Relaxed structures: MnFe3

The amount of Cr in MnFe3 was varied, by putting it in place of one Mn atom in cells of 32 and 16 atoms. In each cell the atoms and the lattice relaxed.

MnFe3 (P4/mmm), spin-polarized, relaxed in r2SCAN+rVV10 (doubtful):
{"group": "P4/mmm", "cell": {"a": 2.925, "c": 5.8}, "sites": [["Fe", "1c", 0.5, 0.5, 0], ["Fe", "2g", 0, 0, 0.2316], ["Mn", "1d", 0.5, 0.5, 0.5]]}

Cr substituting for Mn in MnFe3 (P4/mmm), 12.5% Cr, spin-polarized, relaxed in PBEsol (doubtful):
{"group": "I4/mmm", "cell": {"a": 7.842, "c": 11.231}, "sites": [["Cr", "2a", 0, 0, 0], ["Fe", "4d", 0, 0.5, 0.25], ["Fe", "4e", 0, 0, 0.2501], ["Fe", "8f", 0.25, 0.25, 0.25], ["Fe", "16n", 0, 0.2499, 0.1244], ["Fe", "16n", 0, 0.25, 0.3758], ["Mn", "2b", 0, 0, 0.5], ["Mn", "4c", 0, 0.5, 0], ["Mn", "8h", 0.2497, 0.2497, 0.5]]}

Cr substituting for Mn in MnFe3 (P4/mmm), 25% Cr, spin-polarized, relaxed in PBEsol (doubtful):
{"group": "I4/mmm", "cell": {"a": 5.551, "c": 11.242}, "sites": [["Cr", "2b", 0, 0, 0.5], ["Fe", "4d", 0, 0.5, 0.25], ["Fe", "4e", 0, 0, 0.2512], ["Fe", "16m", 0.2494, 0.2494, 0.1244], ["Mn", "2a", 0, 0, 0], ["Mn", "4c", 0, 0.5, 0]]}
